Triclinic Ta3VO10 from first principles

This crystal was modelled from Ta2O5 (C2/c) by replacing 25% of the Ta by V in an ordered pattern.

How was it computed?
The geometry is from HSE06 (420 eV cutoff). Values from r2SCAN and the machine-learned potential PET-OMat-S+D3(BJ) follow a separate relaxation.

Computing times, on virtual CPUs of a shared AMD EPYC server
Method | k-points | One run
HSE06 | 4×4×4 | 2.1 min on 2 CPUs
r2SCAN | 5×5×5 | 2.6 min on 1 CPU
PET-OMat-S+D3(BJ) | n/a | under 1 s on 1 CPU
One run is the wall time to compute the 14-atom cell from scratch, at fixed geometry with those k-points, plus any analysis of its bands, orbitals and charges, which differs between methods. Semilocal runs correct the energies, forces and stresses of HSE06 for a coarse k-mesh, and a single run's time leaves them out.

The HSE06 k-mesh is coarse, which can put its gap about 0.05 eV off.

Where are the atoms?
The crystal is triclinic (P1). Its primitive cell in POSCAR format:
Ta3VO10
1.0
6.2835 -2.3505 0.0616
6.3321 2.4786 0.0515
-1.2977 -0.0246 5.3258
O V Ta
10 1 3
Direct
0.8881 0.1272 0.7457
0.1074 0.8919 0.2518
0.6728 0.5501 0.5042
0.3343 0.4408 0.5191
0.4567 0.3314 0.028
0.5766 0.6512 0.98
0.1366 0.2699 0.1217
0.8685 0.7282 0.872
0.7224 0.8621 0.3753
0.2637 0.1408 0.632
0.8792 0.3872 0.7565
0.1085 0.6081 0.225
0.6057 0.1036 0.732
0.3794 0.9075 0.2566

What is known of its stability?
At 0 K, HSE06 finds no imaginary vibration at the zone centre. Its HSE06 energy of mixing from Ta2O5 and V2O5 in the C2/c structure is +20 meV/atom.

What does the calculation predict?
Property | HSE06 | r2SCAN | PET-OMat-S+D3(BJ)
Band gap (eV) | 3.62 | 2.35 | n/a
Formation energy (eV/atom) | −2.741 | −2.906 | n/a
Volume per atom (Å³) | 11.61 | 11.54 | 11.67
Bulk modulus (GPa) | n/a | n/a | 125
Harmonic-mean hole mass (m_e) | n/a | 4.02 | n/a

In HSE06 the gap is indirect.